Computed properties of Sn3STe5 (R3)

This crystal was modelled from Sn3SSe5 (R3; itself made from SnSe2 by substitution) by replacing Se by Te.

rVV10: plane-wave DFT (our DFT code), gave the structure
HSE06+D3(BJ): hybrid DFT (our DFT code), relaxed for itself
TASK: meta-GGA DFT (VASP), at the rVV10 geometry

Computing times, on virtual CPUs of a shared AMD EPYC server
Method | k-points | One run
rVV10 (our DFT code) | 6×6×6 | 88 s on 1 CPU
TASK (VASP) | 6×6×6 | not given
HSE06+D3(BJ) (our DFT code) | 6×6×6 | 2.7 min on 8 CPUs
HSE06+D3(BJ) (VASP) | 4×4×4 | not given
One run is the wall time to compute the 9-atom cell from scratch, at fixed geometry with those k-points, plus any analysis of its bands, orbitals and charges, which differs between methods.

The formation energy's elemental references include the S8 molecule. HSE06+D3(BJ) (our DFT code): In tests on layered crystals, this functional made a layer's own lattice about 1% too small, and put the layers about 3% too close. HSE06+D3(BJ) tends to make a metal's bands too wide and its moments too large, so a GGA is often nearer to measurement. TASK is a meta-GGA for band gaps, whose exchange depends strongly on the kinetic energy density, with LDA correlation. The density of states is a broadened average over interpolated bands, and can be 20% or more from the value at the Fermi level itself. The geometry comes from the rVV10 functional, which tends to make lattice constants too large, by up to about 3%.

data_Sn3STe5
_symmetry_space_group_name_H-M 'R3'
_symmetry_Int_Tables_number 146
_cell_length_a 7.526
_cell_length_b 7.526
_cell_length_c 17.195
_cell_angle_alpha 90
_cell_angle_beta 90
_cell_angle_gamma 120
loop_
_atom_site_label
_atom_site_fract_x
_atom_site_fract_y
_atom_site_fract_z
S1 0 0 0.0833
Te1 0.0023 0.3247 0.231
Te2 0 0 0.4403
Te3 0 0 0.7738
Sn1 0.3142 0.3065 0.0032

At 0 K, rVV10 finds no imaginary vibration at the zone centre.

Method | Formation energy (eV/atom) | Volume per atom (Å³) | Density of states within 0.4 eV of E_F (states/eV per atom)
rVV10 | −0.163 | 31.24 | 0.60
HSE06+D3(BJ) | −0.204 | 28.01 | 0.28
TASK | n/a | n/a | 0.48

It has no band gap in rVV10, and the states at the Fermi level are mainly Te p. It has none in HSE06+D3(BJ) either. r2SCAN+D3(BJ) in our DFT code has no result, as it relaxes the crystal to another structure.